Pb6SSe3Te2 (Pm)

The starting structure is that of PbSe (Fm-3m), with 1/3 of the Se replaced by Te and 1/6 of the Se replaced by S in one ordered arrangement.

VASP relaxed the cell in PBEsol, with PBE PAW potentials (S, Se, Te, Pb_d), a 500 eV cutoff, Gaussian smearing of 0.02 eV. That geometry also served for the hybrid HSE06@PBE (GPAW) and mBJ (VASP). A copy was also relaxed with the machine-learned potential PET-OMAD-S.

Computing times, on virtual CPUs of a shared server
Method | k-points | One run
PBEsol (VASP) | 3×6×2 | not given
mBJ (VASP) | 3×6×2 | not given
HSE06@PBE (GPAW) | 2×3×1 | 73 s on 4 CPUs
PET-OMAD-S | n/a | under 1 s on 1 CPU
One run is the wall time to compute the 12-atom cell from scratch, at fixed geometry with those k-points, plus any analysis of its bands, orbitals and charges, which differs between methods.

Spin-orbit coupling is left out of the properties listed below, though the crystal holds Pb and Te. The formation energy's elemental references include the S8 molecule.

The crystal is monoclinic, Pm (No. 6), with a = 7.575 Å, b = 4.369 Å, c = 10.703 Å, β = 90.1°. Its sites are S 1b (0.500, 1/2, 0.4926); Se 1a (0.000, 0, 0.4936), 1a (0.667, 0, 0.1736), 1b (0.167, 1/2, 0.1767); Te 1a (0.333, 0, 0.8333), 1b (0.833, 1/2, 0.8288); Pb 1a (0.000, 0, 0.0150), 1a (0.661, 0, 0.6467), 1a (0.339, 0, 0.3391), 1b (0.500, 1/2, 0.0146), 1b (0.173, 1/2, 0.6492), 1b (0.828, 1/2, 0.3369).

At 0 K, PET-OMAD-S finds no imaginary vibration in a supercell of 24 atoms.

Property | Method and value
Band gap (eV) | PBEsol gives 0.32, HSE06@PBE gives 0.69, mBJ gives 0.93
Formation energy (eV/atom) | PBEsol gives −0.475, PET-OMAD-S gives −0.473
Volume per atom (Å³) | PBEsol gives 29.52, PET-OMAD-S gives 29.55
Bulk modulus (GPa) | PET-OMAD-S gives 47

In PBEsol the gap is direct; the valence edge is mainly Pb s and Se p; the conduction edge is mainly Pb p.